Relaxed structures: Ca2MgF6

In Ca2MgF6, every Ca atom was replaced by Zn, Ba or Pb. Each began in the structure of Ca2MgF6, and the atoms and the lattice relaxed within its symmetry.

Pb2MgF6 (P-3m1), held on the lattice of Ca2MgF6, relaxed in PBE (VASP):
{"group": "P-3m1", "cell": {"a": 3.82, "c": 9.102}, "sites": [["F", "2c", 0, 0, 0.2923], ["F", "2d", "1/3", "2/3", 0.0847], ["F", "2d", "1/3", "2/3", 0.5469], ["Mg", "1b", 0, 0, 0.5], ["Pb", "2d", "1/3", "2/3", 0.8117]]}
